Relaxed structures: UO2Cl2

In UO2Cl2, a fraction x of the O atoms was replaced by S. Every composition used one cell of 10 atoms with 4 of these sites, and the atoms and the lattice relaxed.

UO2Cl2 (R-3m), relaxed in LDA+U:
{"group": "R-3m", "cell": {"a": 4.897, "c": 13.541}, "sites": [["Cl", "6c", 0, 0, 0.3672], ["O", "6c", 0, 0, 0.1284], ["U", "3a", 0, 0, 0]]}

UO2Cl2 (R-3m), relaxed in HSE06+D3(BJ):
{"group": "R-3m", "cell": {"a": 4.928, "c": 13.733}, "sites": [["Cl", "6c", 0, 0, 0.3692], ["O", "6c", 0, 0, 0.1254], ["U", "3a", 0, 0, 0]]}

U2SO3Cl4 (R3m), relaxed in rVV10:
{"group": "R3m", "cell": {"a": 5.0, "c": 30.098}, "sites": [["Cl", "3a", 0, 0, 0.191], ["Cl", "3a", 0, 0, 0.3097], ["Cl", "3a", 0, 0, 0.6798], ["Cl", "3a", 0, 0, 0.827], ["O", "3a", 0, 0, 0.0529], ["O", "3a", 0, 0, 0.5686], ["O", "3a", 0, 0, 0.9348], ["S", "3a", 0, 0, 0.4329], ["U", "3a", 0, 0, 0.5092], ["U", "3a", 0, 0, 0.9939]]}

U2SO3Cl4 (R3m), relaxed in LDA+U:
{"group": "R3m", "cell": {"a": 4.91, "c": 29.886}, "sites": [["Cl", "3a", 0, 0, 0.1877], ["Cl", "3a", 0, 0, 0.313], ["Cl", "3a", 0, 0, 0.6763], ["Cl", "3a", 0, 0, 0.8311], ["O", "3a", 0, 0, 0.052], ["O", "3a", 0, 0, 0.5674], ["O", "3a", 0, 0, 0.9358], ["S", "3a", 0, 0, 0.434], ["U", "3a", 0, 0, 0.5088], ["U", "3a", 0, 0, 0.9939]]}

U2SO3Cl4 (R3m), relaxed in HSE06+D3(BJ):
{"group": "R3m", "cell": {"a": 4.934, "c": 30.021}, "sites": [["Cl", "3a", 0, 0, 0.1709], ["Cl", "3a", 0, 0, 0.3212], ["Cl", "3a", 0, 0, 0.6888], ["Cl", "3a", 0, 0, 0.8112], ["O", "3a", 0, 0, 0.063], ["O", "3a", 0, 0, 0.4338], ["O", "3a", 0, 0, 0.9484], ["S", "3a", 0, 0, 0.5655], ["U", "3a", 0, 0, 0.0057], ["U", "3a", 0, 0, 0.4915]]}

USOCl2 (R3m), relaxed in r2SCAN+D3(BJ):
{"group": "R3m", "cell": {"a": 4.972, "c": 16.944}, "sites": [["Cl", "3a", 0, 0, 0.3652], ["Cl", "3a", 0, 0, 0.6508], ["O", "3a", 0, 0, 0.108], ["S", "3a", 0, 0, 0.8713], ["U", "3a", 0, 0, 0.0047]]}

USOCl2 (R3m), relaxed in rVV10:
{"group": "R3m", "cell": {"a": 5.011, "c": 16.538}, "sites": [["Cl", "3a", 0, 0, 0.3686], ["Cl", "3a", 0, 0, 0.6458], ["O", "3a", 0, 0, 0.1134], ["S", "3a", 0, 0, 0.8667], ["U", "3a", 0, 0, 0.0055]]}

USOCl2 (R3m), relaxed in LDA+U:
{"group": "R3m", "cell": {"a": 4.93, "c": 16.513}, "sites": [["Cl", "3a", 0, 0, 0.3571], ["Cl", "3a", 0, 0, 0.6577], ["O", "3a", 0, 0, 0.1107], ["S", "3a", 0, 0, 0.8695], ["U", "3a", 0, 0, 0.0049]]}

USOCl2 (R3m), relaxed in HSE06+D3(BJ):
{"group": "R3m", "cell": {"a": 4.942, "c": 16.438}, "sites": [["Cl", "3a", 0, 0, 0.3649], ["Cl", "3a", 0, 0, 0.6501], ["O", "3a", 0, 0, 0.1101], ["S", "3a", 0, 0, 0.8698], ["U", "3a", 0, 0, 0.005]]}

U2S3OCl4 (R3m), relaxed in rVV10:
{"group": "R3m", "cell": {"a": 5.015, "c": 35.483}, "sites": [["Cl", "3a", 0, 0, 0.1724], ["Cl", "3a", 0, 0, 0.3463], ["Cl", "3a", 0, 0, 0.6614], ["Cl", "3a", 0, 0, 0.8134], ["O", "3a", 0, 0, 0.4432], ["S", "3a", 0, 0, 0.0688], ["S", "3a", 0, 0, 0.5584], ["S", "3a", 0, 0, 0.9387], ["U", "3a", 0, 0, 0.0039], ["U", "3a", 0, 0, 0.4935]]}

U2S3OCl4 (R3m), relaxed in LDA+U:
{"group": "R3m", "cell": {"a": 4.926, "c": 34.626}, "sites": [["Cl", "3a", 0, 0, 0.1681], ["Cl", "3a", 0, 0, 0.342], ["Cl", "3a", 0, 0, 0.6635], ["Cl", "3a", 0, 0, 0.8195], ["O", "3a", 0, 0, 0.444], ["S", "3a", 0, 0, 0.068], ["S", "3a", 0, 0, 0.5592], ["S", "3a", 0, 0, 0.9381], ["U", "3a", 0, 0, 0.0032], ["U", "3a", 0, 0, 0.4945]]}

U2S3OCl4 (R3m), relaxed in HSE06+D3(BJ):
{"group": "R3m", "cell": {"a": 4.948, "c": 35.021}, "sites": [["Cl", "3a", 0, 0, 0.1705], ["Cl", "3a", 0, 0, 0.3418], ["Cl", "3a", 0, 0, 0.6653], ["Cl", "3a", 0, 0, 0.8154], ["O", "3a", 0, 0, 0.4446], ["S", "3a", 0, 0, 0.0674], ["S", "3a", 0, 0, 0.5575], ["S", "3a", 0, 0, 0.9399], ["U", "3a", 0, 0, 0.0037], ["U", "3a", 0, 0, 0.4939]]}

US2Cl2 (R-3m), relaxed in r2SCAN+D3(BJ):
{"group": "R-3m", "cell": {"a": 4.974, "c": 19.265}, "sites": [["Cl", "6c", 0, 0, 0.319], ["S", "6c", 0, 0, 0.118], ["U", "3a", 0, 0, 0]]}

US2Cl2 (R-3m), relaxed in rVV10:
{"group": "R-3m", "cell": {"a": 5.018, "c": 18.962}, "sites": [["Cl", "6c", 0, 0, 0.3166], ["S", "6c", 0, 0, 0.1219], ["U", "3a", 0, 0, 0]]}

US2Cl2 (R-3m), relaxed in LDA+U:
{"group": "R-3m", "cell": {"a": 4.914, "c": 18.174}, "sites": [["Cl", "6c", 0, 0, 0.3198], ["S", "6c", 0, 0, 0.1239], ["U", "3a", 0, 0, 0]]}

US2Cl2 (R-3m), relaxed in HSE06+D3(BJ):
{"group": "R-3m", "cell": {"a": 4.951, "c": 18.562}, "sites": [["Cl", "6c", 0, 0, 0.3239], ["S", "6c", 0, 0, 0.1203], ["U", "3a", 0, 0, 0]]}
